Relaxed structures: Cr2AlC

Films of Cr2AlC with (11-20) faces were cut to different thicknesses. Each has the bulk's composition, and bare surfaces. Indices refer to the conventional cell of the ordered crystal (R3m). The in-plane lattice was held at the bulk's, and all atoms relaxed.

Cr2AlC (R3m), relaxed in PBEsol:
{"group": "R3m", "cell": {"a": 2.81, "c": 18.951}, "sites": [["Al", "3a", 0, 0, 0.5572], ["C", "3a", 0, 0, 0.3897], ["Cr", "3a", 0, 0, 0.0003], ["Cr", "3a", 0, 0, 0.7791]]}

The (11-20) surface of Cr2AlC (R3m), 4.2 Å film, spin-polarized, relaxed in PBEsol:
12
Lattice="6.5221 0 0 -1.2109 4.7145 0 0 0 15.8103" pbc="T T F"
C 0.059 4.161 6.466
Al 4.375 0.263 6.552
Cr 5.772 2.506 6.6
Cr 2.025 1.154 6.886
Cr 0.012 0.013 7.905
C 0.473 1.845 7.905
Al 3.671 2.785 7.905
Cr 1.221 3.605 7.905
Cr 2.025 1.154 8.924
Cr 5.772 2.506 9.21
Al 4.375 0.263 9.259
C 0.059 4.161 9.345

The (11-20) surface of Cr2AlC (R3m), 4.2 Å film, spin-polarized, relaxed in r2SCAN (doubtful):
12
Lattice="6.5446 0 0 -1.2151 4.7308 0 0 0 15.8103" pbc="T T F"
Cr 5.822 2.466 6.416
C 0.08 4.216 6.496
Al 4.352 0.232 6.561
Cr 2.039 1.196 6.888
Cr 0.013 0.025 7.905
C 0.444 1.855 7.905
Al 3.716 2.794 7.905
Cr 1.185 3.607 7.905
Cr 2.039 1.196 8.922
Al 4.352 0.232 9.249
C 0.08 4.216 9.314
Cr 5.822 2.466 9.394

The (11-20) surface of Cr2AlC (R3m), 5.6 Å film, spin-polarized, relaxed in PBEsol:
16
Lattice="6.5221 0 0 -1.2109 4.7145 0 0 0 17.2154" pbc="T T F"
C 0.004 4.176 6.449
Al 4.375 0.223 6.56
Cr 2.004 1.158 6.604
Cr 5.792 2.472 6.628
C 0.641 1.841 7.826
Cr 0.029 0.031 7.905
Al 3.653 2.706 7.936
Cr 1.222 3.669 7.897
Al 4.258 0.349 9.279
Cr 1.827 1.312 9.319
Cr -0.576 2.389 9.31
C 0.036 4.198 9.389
Cr 6.397 0.115 10.587
Cr 1.398 3.515 10.611
Al 3.769 2.581 10.655
C 0.61 1.819 10.766

The (11-20) surface of Cr2AlC (R3m), 5.6 Å film, spin-polarized, relaxed in r2SCAN (doubtful):
16
Lattice="6.5446 0 0 -1.2151 4.7308 0 0 0 17.2154" pbc="T T F"
C -0.005 4.204 6.405
Cr 1.989 1.202 6.508
Cr 5.837 2.45 6.503
Al 4.366 0.239 6.614
Cr 0.037 0.029 7.875
C 0.632 1.84 7.857
Al 3.684 2.698 7.889
Cr 1.239 3.671 7.865
Al 4.292 0.333 9.327
Cr -0.57 2.395 9.34
Cr 1.846 1.305 9.35
C 0.024 4.206 9.358
Al 3.759 2.604 10.601
Cr 6.445 0.084 10.712
Cr 1.382 3.567 10.708
C 0.603 1.839 10.81

The (11-20) surface of Cr2AlC (R3m), 7.0 Å film, spin-polarized, relaxed in PBEsol:
20
Lattice="6.5221 0 0 -1.2109 4.7145 0 0 0 18.6205" pbc="T T F"
C 0.019 4.181 6.458
Al 4.359 0.222 6.603
Cr 1.987 1.177 6.585
Cr 5.804 2.467 6.6
C 0.627 1.837 7.835
Cr 0.03 0.024 7.905
Al 3.673 2.683 7.916
Cr 1.232 3.653 7.897
Al 4.289 0.308 9.31
Cr 1.843 1.336 9.31
Cr -0.596 2.362 9.31
C 0.041 4.2 9.31
Cr 0.03 0.024 10.716
Al 3.673 2.683 10.704
Cr 1.232 3.653 10.723
C 0.627 1.837 10.785
Al 4.359 0.222 12.017
Cr 1.987 1.177 12.035
Cr 5.804 2.467 12.02
C 0.019 4.181 12.162

The (11-20) surface of Cr2AlC (R3m), 8.4 Å film, spin-polarized, relaxed in PBEsol:
24
Lattice="6.5221 0 0 -1.2109 4.7145 0 0 0 20.0256" pbc="T T F"
C 0.018 4.18 6.449
Al 4.355 0.225 6.609
Cr 1.98 1.171 6.579
Cr 5.812 2.466 6.598
C 0.632 1.837 7.839
Cr 0.026 0.018 7.906
Al 3.668 2.679 7.903
Cr 1.235 3.659 7.904
Al 4.302 0.295 9.32
Cr 1.849 1.33 9.306
Cr -0.589 2.356 9.314
C 0.029 4.199 9.314
C 0.635 1.842 10.712
Al 3.696 2.652 10.706
Cr 1.243 3.687 10.719
Cr -1.195 4.714 10.712
Al 4.273 0.322 12.123
Cr 1.84 1.301 12.121
Cr -0.579 2.375 12.12
C 0.027 4.194 12.186
Cr 6.418 0.109 13.428
Al 3.75 2.583 13.417
Cr 1.375 3.528 13.447
C 0.624 1.823 13.577

The (11-20) surface of Cr2AlC (R3m), 8.4 Å film, spin-polarized, relaxed in r2SCAN (doubtful):
24
Lattice="6.5446 0 0 -1.2151 4.7308 0 0 0 20.0256" pbc="T T F"
Cr 1.986 1.241 6.44
Cr 5.839 2.431 6.412
C 0.025 4.217 6.412
Al 4.354 0.198 6.582
Cr 0.034 0.021 7.825
C 0.616 1.85 7.769
Cr 1.235 3.669 7.836
Al 3.691 2.672 7.877
Al 4.307 0.279 9.307
Cr 1.871 1.336 9.307
Cr -0.588 2.363 9.304
C 0.027 4.223 9.278
C 0.635 1.858 10.748
Al 3.7 2.644 10.718
Cr 1.263 3.701 10.719
Cr -1.195 4.729 10.722
Al 4.299 0.307 12.148
Cr 1.843 1.303 12.189
Cr -0.574 2.387 12.2
C 0.008 4.215 12.257
Al 3.747 2.564 13.443
Cr 6.447 0.065 13.614
C 0.633 1.851 13.613
Cr 1.378 3.607 13.585
